Computed properties of Pd6BC (P312)

This crystal was modelled from Pd3B (P6322) by replacing 50% of the B by C in an ordered pattern.

How was it computed?
VASP relaxed the cell in r2SCAN, with PBE PAW potentials (B, C, Pd), a 520 eV cutoff, Gaussian smearing of 0.1 eV. That geometry also served for the hybrid HSE06 (VASP). A copy was also relaxed with PBEsol (VASP) and the machine-learned potential PET-OMAD-S.

Computing times, on virtual CPUs of a shared Intel Xeon server
Method | k-points | One run
r2SCAN (VASP) | 8×8×7 | 3.4 min on 1 CPU
PBEsol (VASP) | 8×8×7 | 89 s on 1 CPU
LAK (VASP) | 8×8×7 | 2.8 min on 2 CPUs
TM (VASP) | 8×8×7 | 3.1 min on 1 CPU
HSE06 (VASP) | 6×6×6 | 11 min on 16 CPUs
PET-OMAD-S | n/a | under 1 s on 1 CPU
One run is the wall time to compute the 8-atom cell from scratch, at fixed geometry with those k-points, plus any analysis of its bands, orbitals and charges, which differs between methods. HSE06 (VASP) takes its exact exchange from every second k-point along each axis.

The formation energy's elemental references include diamond-cubic C. HSE06 tends to make a metal's bands too wide and its moments too large, so a GGA is often nearer to measurement. The density of states is a broadened average over interpolated bands, and can be 20% or more from the value at the Fermi level itself.

What does the calculation predict?
Property | r2SCAN | HSE06 | PBEsol | PET-OMAD-S
Formation energy (eV/atom) | −0.056 | n/a | −0.057 | −0.064
Volume per atom (Å³) | 13.23 | n/a | 12.87 | 12.84
Bulk modulus (GPa) | 190 | n/a | 208 | 201
Density of states within 0.4 eV of E_F (states/eV per atom) | 0.39 | 0.29 | 0.42 | n/a
Shear modulus (GPa) | 53 | n/a | 59 | 59
Debye temperature from elasticity (K) | 322 | n/a | 336 | 337

It has no band gap in r2SCAN, and the states at the Fermi level are mainly Pd d. It has none in HSE06 either.

What is known of its stability?
At 0 K, PBEsol finds no imaginary vibration at the zone centre.

Where are the atoms?
The crystal is trigonal (P312). Its primitive cell in POSCAR format:
Pd6BC
1.0
5.0546 0 0
-2.5273 4.3774 0
0 0 4.7843
C B Pd
1 1 6
Direct
0.3333 0.6667 0.25
0.6667 0.3333 0.75
0.3234 0.9952 0.0008
0.3234 0.3282 0.4992
0.0048 0.3282 0.0008
0.6718 0.9952 0.4992
0.6718 0.6766 0.0008
0.0048 0.6766 0.4992